Relaxed structures: Mg2STe

One point defect at a time was put into Mg2STe: Mg vacancy; Te-on-S antisite; S interstitial. The perfect cell has 32 atoms. Its lattice was held, and the atoms relaxed.

Mg2STe (I-42d), relaxed in SG4 (VASP):
{"group": "I-42d", "cell": {"a": 6.049, "c": 11.909}, "sites": [["Mg", "8d", 0.2052, 0.25, 0.625], ["S", "4b", 0, 0, 0.5], ["Te", "4a", 0, 0, 0]]}

A neutral Mg vacancy in Mg2STe (I-42d), 32-atom cell, relaxed in HSE06 (our DFT code):
{"group": "C2", "cell": {"a": 12.149, "b": 12.149, "c": 13.441, "beta": 116.87}, "sites": [["Mg", "2a", 0, 0.9268, 0], ["Mg", "2b", 0, 0.1668, 0.5], ["Mg", "2b", 0, 0.6705, 0.5], ["Mg", "4c", 0.0899, 0.6871, 0.2452], ["Mg", "4c", 0.0932, 0.9294, 0.7409], ["Mg", "4c", 0.0964, 0.189, 0.2422], ["Mg", "4c", 0.106, 0.4305, 0.7479], ["Mg", "4c", 0.2461, 0.7131, 0.0015], ["Mg", "4c", 0.2494, 0.4612, 0.5019], ["S", "4c", 0.0596, 0.5618, 0.377], ["S", "4c", 0.0602, 0.0632, 0.373], ["S", "4c", 0.0642, 0.8224, 0.8759], ["S", "4c", 0.0734, 0.3032, 0.8666], ["Te", "4c", 0.1204, 0.562, 0.0843], ["Te", "4c", 0.1924, 0.8163, 0.6274], ["Te", "4c", 0.1935, 0.0656, 0.1261], ["Te", "4c", 0.1955, 0.3053, 0.6251]]}

A neutral Mg vacancy in Mg2STe (I-42d), 32-atom cell, relaxed in PBEsol (our DFT code):
{"group": "C2", "cell": {"a": 12.117, "b": 12.117, "c": 13.393, "beta": 116.9}, "sites": [["Mg", "2a", 0, 0.9271, 0], ["Mg", "2b", 0, 0.1643, 0.5], ["Mg", "2b", 0, 0.6714, 0.5], ["Mg", "4c", 0.0877, 0.6876, 0.2466], ["Mg", "4c", 0.0949, 0.1889, 0.241], ["Mg", "4c", 0.1036, 0.4298, 0.7478], ["Mg", "4c", 0.1069, 0.9329, 0.7499], ["Mg", "4c", 0.2467, 0.7126, 0.0038], ["Mg", "4c", 0.2473, 0.9611, 0.494], ["S", "4c", 0.0549, 0.0618, 0.3686], ["S", "4c", 0.0613, 0.5607, 0.3792], ["S", "4c", 0.0655, 0.8222, 0.8771], ["S", "4c", 0.0708, 0.3075, 0.8713], ["Te", "4c", 0.1211, 0.5603, 0.0872], ["Te", "4c", 0.1941, 0.8162, 0.6272], ["Te", "4c", 0.195, 0.3037, 0.6265], ["Te", "4c", 0.1952, 0.0655, 0.1263]]}

A neutral Mg vacancy in Mg2STe (I-42d), 32-atom cell, relaxed in r2SCAN (our DFT code):
{"group": "C2", "cell": {"a": 12.147, "b": 12.147, "c": 13.456, "beta": 116.83}, "sites": [["Mg", "2a", 0, 0.9264, 0], ["Mg", "2b", 0, 0.1655, 0.5], ["Mg", "2b", 0, 0.6713, 0.5], ["Mg", "4c", 0.089, 0.6879, 0.2463], ["Mg", "4c", 0.0965, 0.1887, 0.2425], ["Mg", "4c", 0.1004, 0.9322, 0.7458], ["Mg", "4c", 0.1053, 0.4303, 0.7477], ["Mg", "4c", 0.2466, 0.7129, 0.0015], ["Mg", "4c", 0.2494, 0.9608, 0.4968], ["S", "4c", 0.0581, 0.0623, 0.3714], ["S", "4c", 0.0601, 0.5615, 0.378], ["S", "4c", 0.0651, 0.8226, 0.8762], ["S", "4c", 0.0729, 0.3034, 0.8671], ["Te", "4c", 0.1213, 0.5619, 0.086], ["Te", "4c", 0.1929, 0.8166, 0.6277], ["Te", "4c", 0.1938, 0.0652, 0.1262], ["Te", "4c", 0.1951, 0.3045, 0.6254]]}

A neutral Mg vacancy in Mg2STe (I-42d), 32-atom cell, relaxed in SG4 (VASP):
{"group": "C2", "cell": {"a": 12.098, "b": 12.098, "c": 13.357, "beta": 116.93}, "sites": [["Mg", "2a", 0, 0.9273, 0], ["Mg", "2b", 0, 0.1632, 0.5], ["Mg", "2b", 0, 0.6714, 0.5], ["Mg", "4c", 0.0855, 0.6878, 0.2471], ["Mg", "4c", 0.0942, 0.1887, 0.2405], ["Mg", "4c", 0.1025, 0.429, 0.7476], ["Mg", "4c", 0.1091, 0.9336, 0.7516], ["Mg", "4c", 0.2465, 0.9616, 0.4927], ["Mg", "4c", 0.2466, 0.7129, 0.0053], ["S", "4c", 0.0537, 0.0616, 0.3674], ["S", "4c", 0.0615, 0.5601, 0.38], ["S", "4c", 0.0661, 0.8225, 0.8777], ["S", "4c", 0.07, 0.3084, 0.8726], ["Te", "4c", 0.1208, 0.5604, 0.0883], ["Te", "4c", 0.1945, 0.8163, 0.627], ["Te", "4c", 0.1954, 0.3028, 0.6271], ["Te", "4c", 0.1963, 0.0656, 0.1263]]}

A neutral Te-on-S antisite in Mg2STe (I-42d), 32-atom cell, relaxed in HSE06 (our DFT code):
{"group": "I-4", "cell": {"a": 8.591, "c": 23.981}, "sites": [["Mg", "8g", 0.0206, 0.2659, 0.8091], ["Mg", "8g", 0.0215, 0.7509, 0.57], ["Mg", "8g", 0.0216, 0.2751, 0.3133], ["Mg", "8g", 0.0234, 0.7731, 0.0621], ["S", "2a", 0, 0, 0], ["S", "2c", 0, 0.5, 0.25], ["S", "2d", 0, 0.5, 0.75], ["S", "8g", 0.2439, 0.7554, 0.1277], ["Te", "2b", 0, 0, 0.5], ["Te", "4e", 0, 0, 0.2547], ["Te", "4f", 0, 0.5, 0.0006], ["Te", "8g", 0.2426, 0.2457, 0.1271]]}

A neutral Te-on-S antisite in Mg2STe (I-42d), 32-atom cell, relaxed in PBEsol (our DFT code):
{"group": "I-4", "cell": {"a": 8.568, "c": 23.888}, "sites": [["Mg", "8g", 0.0207, 0.2655, 0.8088], ["Mg", "8g", 0.021, 0.7508, 0.5703], ["Mg", "8g", 0.0217, 0.2758, 0.3136], ["Mg", "8g", 0.0244, 0.7733, 0.0619], ["S", "2a", 0, 0, 0], ["S", "2c", 0, 0.5, 0.25], ["S", "2d", 0, 0.5, 0.75], ["S", "8g", 0.244, 0.7557, 0.1278], ["Te", "2b", 0, 0, 0.5], ["Te", "4e", 0, 0, 0.2553], ["Te", "4f", 0, 0.5, 0.0007], ["Te", "8g", 0.2414, 0.2453, 0.1271]]}

A neutral Te-on-S antisite in Mg2STe (I-42d), 32-atom cell, relaxed in r2SCAN (our DFT code):
{"group": "I-4", "cell": {"a": 8.589, "c": 24.015}, "sites": [["Mg", "8g", 0.0207, 0.2658, 0.8091], ["Mg", "8g", 0.0212, 0.7509, 0.57], ["Mg", "8g", 0.0215, 0.2751, 0.3133], ["Mg", "8g", 0.0236, 0.773, 0.0621], ["S", "2a", 0, 0, 0], ["S", "2c", 0, 0.5, 0.25], ["S", "2d", 0, 0.5, 0.75], ["S", "8g", 0.2442, 0.7553, 0.1277], ["Te", "2b", 0, 0, 0.5], ["Te", "4e", 0, 0, 0.2547], ["Te", "4f", 0, 0.5, 0.0006], ["Te", "8g", 0.2423, 0.2455, 0.1271]]}

A neutral Te-on-S antisite in Mg2STe (I-42d), 32-atom cell, relaxed in SG4 (VASP):
{"group": "I-4", "cell": {"a": 8.555, "c": 23.817}, "sites": [["Mg", "8g", 0.021, 0.7508, 0.5706], ["Mg", "8g", 0.0211, 0.2656, 0.8086], ["Mg", "8g", 0.0222, 0.2767, 0.3137], ["Mg", "8g", 0.0256, 0.7739, 0.0618], ["S", "2a", 0, 0, 0], ["S", "2c", 0, 0.5, 0.25], ["S", "2d", 0, 0.5, 0.75], ["S", "8g", 0.244, 0.756, 0.1279], ["Te", "2b", 0, 0, 0.5], ["Te", "4e", 0, 0, 0.2557], ["Te", "4f", 0, 0.5, 0.0008], ["Te", "8g", 0.2405, 0.2451, 0.1271]]}

A neutral S interstitial in Mg2STe (I-42d), 32-atom cell, relaxed in HSE06 (our DFT code):
33
Lattice="6.0744 -6.0744 0 6.0744 6.0744 0 0 -6.0744 11.9903" pbc="T T T"
Te 12.007 -0.142 0.078
S 9.103 2.852 0.139
Mg 4.329 1.409 1.435
Mg 1.73 -1.633 1.505
Mg 7.892 -1.649 1.467
Mg 4.258 -4.698 1.639
S 3.084 -0.1 2.923
Te 6.13 -3.151 3.008
Te 6.046 2.897 3.033
S 9.071 -0.158 3.074
Mg 7.736 -4.901 4.447
Mg 4.68 -1.246 4.396
Mg 10.64 -1.367 4.533
Mg 7.584 1.135 4.554
Te 3.08 -3 5.821
S 6.236 -6.209 5.896
Te 9.088 -3.073 6.089
S 6.071 -0.107 6.051
Mg 5.343 -4.328 7.118
Mg 7.353 -7.732 7.532
Mg 10.872 -4.648 7.513
Mg 7.482 -1.45 7.715
Te 2.967 -5.146 8.107
S 6.026 -9.214 9.035
Te 9.113 -6.193 8.996
S 6.161 -3.079 9.004
S 2.622 -6.863 9.864
Mg 1.485 -4.551 10.498
Mg 7.647 -4.377 10.503
Mg 4.514 -1.949 10.467
Mg 4.578 -8.058 10.632
S 3.004 -3.22 11.947
Te 6.119 -6.185 11.962

A neutral S interstitial in Mg2STe (I-42d), 32-atom cell, relaxed in PBEsol (our DFT code):
33
Lattice="6.0584 -6.0584 0 6.0584 6.0584 0 0 -6.0584 11.9441" pbc="T T T"
Te 11.944 -0.156 0.08
S 9.081 2.853 0.137
Mg 4.317 1.399 1.422
Mg 1.709 -1.632 1.493
Mg 7.879 -1.65 1.46
Mg 4.23 -4.687 1.644
S 3.081 -0.117 2.902
Te 6.121 -3.158 2.997
Te 6.023 2.877 3.032
S 9.036 -0.166 3.074
Mg 7.729 -4.907 4.428
Mg 4.698 -1.231 4.363
Mg 10.602 -1.372 4.524
Mg 7.565 1.126 4.554
Te 3.075 -2.98 5.78
S 6.227 -6.212 5.866
S 6.058 -0.111 6.046
Te 9.04 -3.065 6.078
Mg 5.38 -4.287 7.052
Mg 7.327 -7.728 7.508
Mg 10.832 -4.638 7.484
Mg 7.479 -1.409 7.713
Te 2.98 -5.077 8.047
S 6.003 -9.2 9.005
Te 9.083 -6.185 8.96
S 6.158 -3.058 8.968
S 2.606 -6.806 9.854
Mg 4.488 -1.968 10.416
Mg 1.466 -4.555 10.461
Mg 7.635 -4.356 10.456
Mg 4.563 -8.021 10.59
Te 6.117 -6.165 11.915
S 2.983 -3.225 11.899

A neutral S interstitial in Mg2STe (I-42d), 32-atom cell, relaxed in r2SCAN (our DFT code):
33
Lattice="6.0734 -6.0734 0 6.0734 6.0734 0 0 -6.0734 12.0074" pbc="T T T"
Te 12 -0.143 0.079
S 9.099 2.847 0.145
Mg 4.325 1.404 1.433
Mg 1.724 -1.635 1.508
Mg 7.892 -1.648 1.465
Mg 4.257 -4.699 1.645
S 3.083 -0.105 2.927
Te 6.13 -3.149 3.01
Te 6.037 2.894 3.036
S 9.066 -0.158 3.08
Mg 7.739 -4.897 4.45
Mg 4.682 -1.247 4.403
Mg 10.636 -1.367 4.539
Mg 7.577 1.135 4.557
Te 3.073 -2.999 5.83
S 6.236 -6.205 5.897
Te 9.084 -3.069 6.099
S 6.068 -0.106 6.061
Mg 5.358 -4.319 7.127
Mg 7.34 -7.727 7.542
Mg 10.863 -4.649 7.523
Mg 7.493 -1.434 7.735
Te 2.985 -5.136 8.114
S 6.021 -9.217 9.047
Te 9.108 -6.195 9.008
S 6.167 -3.069 9.018
S 2.63 -6.862 9.89
Mg 1.491 -4.563 10.506
Mg 7.646 -4.375 10.518
Mg 4.513 -1.951 10.482
Mg 4.579 -8.064 10.654
Te 6.117 -6.184 11.976
S 3 -3.223 11.962

A neutral S interstitial in Mg2STe (I-42d), 32-atom cell, relaxed in SG4 (VASP):
33
Lattice="6.0491 -6.0491 0 6.0491 6.0491 0 0 -6.0491 11.9087" pbc="T T T"
Te 11.91 -0.166 0.077
S 9.065 2.849 0.139
Mg 4.302 1.394 1.413
Mg 7.88 -1.652 1.458
Mg 1.695 -1.638 1.489
Mg 4.211 -4.683 1.646
S 3.075 -0.128 2.884
Te 6.119 -3.167 2.99
Te 6.007 2.859 3.037
S 9.017 -0.169 3.075
Mg 4.715 -1.211 4.331
Mg 7.72 -4.927 4.417
Mg 10.578 -1.371 4.521
Mg 7.563 1.118 4.564
Te 3.081 -2.956 5.745
S 6.213 -6.213 5.853
S 6.047 -0.111 6.039
Te 9.001 -3.063 6.068
Mg 5.409 -4.242 6.99
Mg 7.311 -7.73 7.488
Mg 10.809 -4.629 7.462
Mg 7.469 -1.381 7.711
Te 2.998 -5.038 8.008
Te 9.064 -6.181 8.932
S 6.154 -3.046 8.94
S 5.985 -9.19 8.981
S 2.616 -6.765 9.824
Mg 1.453 -4.552 10.423
Mg 7.624 -4.342 10.423
Mg 4.47 -1.986 10.377
Mg 4.554 -8.009 10.566
Te 6.116 -6.156 11.886
S 2.969 -3.23 11.86
